Crystal record: HfZrNb2Si2 (I4mm)

The starting structure is a calculated one from the Open Quantum Materials Database.

How was it computed?
We optimised the atoms and lattice with plane-wave r2SCAN in our DFT code, keeping the symmetry. For comparison we relaxed it with PBEsol (our DFT code) and the machine-learned potential PET-OMAD-S.

Computing times, on virtual CPUs of a shared AMD EPYC server
Method | k-points | One run
r2SCAN (our DFT code) | 10×10×10 | 70 s on 1 CPU
r2SCAN (VASP) | 10×10×10 | not given
PBEsol (our DFT code) | 10×10×10 | 43 s on 1 CPU
r2SCAN+SOC (our DFT code) | 10×10×10 | 89 s on 2 CPUs
HSE06 (our DFT code) | 10×10×10 | 67 s on 12 CPUs
PET-OMAD-S | n/a | under 1 s on 1 CPU
One run is the wall time to compute the 6-atom cell from scratch, at fixed geometry with those k-points, plus any analysis of its bands, orbitals and charges, which differs between methods.

The density of states is a broadened average over interpolated bands, and can be 20% or more from the value at the Fermi level itself.

Where are the atoms?
The crystal is tetragonal (I4mm). Its primitive cell in JSON:
{"lattice_angstrom": [[-3.8195, 0.0, 0.0], [0.0, -3.8195, 0.0], [-1.9098, -1.9098, 7.3607]], "species": ["Si", "Si", "Zr", "Nb", "Nb", "Hf"], "fractional": [[0.4564, 0.4564, 0.0872], [0.1878, 0.1878, 0.6244], [0.6439, 0.6439, 0.7121], [0.8226, 0.3226, 0.3548], [0.3226, 0.8226, 0.3548], [0.9999, 0.9999, 0.0002]]}

What does the calculation predict?
Property | r2SCAN | PBEsol | PET-OMAD-S
Formation energy (eV/atom) | −0.775 | −0.775 | −0.763
Volume per atom (Å³) | 17.90 | 17.48 | 17.56
Bulk modulus (GPa) | n/a | 164 | n/a
Density of states at E_F (states/eV per atom) | 0.45 | 0.46 | n/a
Shear modulus (GPa) | n/a | 64 | n/a
Highest phonon at Γ (cm⁻¹) | n/a | 363 | 342

It has no band gap in r2SCAN. It has none in HSE06 either.

What is known of its stability?
At 0 K, PBEsol finds no imaginary vibration at the zone centre, though PET-OMAD-S finds almost no stiffness against one strain.